Relaxed structures: InGaPSb

In InGaPSb, every In atom was replaced by Y or Bi. Each began in the structure of InGaPSb, and the atoms and the lattice relaxed within its symmetry.

BiGaPSb (Pmm2), held on the lattice of InGaPSb, relaxed in PBEsol (VASP):
{"group": "Pmm2", "cell": {"a": 4.186, "b": 4.253, "c": 6.031}, "sites": [["Bi", "1d", 0.5, 0.5, 0.5378], ["Ga", "1a", 0, 0, 0.9645], ["P", "1c", 0.5, 0, 0.7981], ["Sb", "1b", 0, 0.5, 0.1995]]}
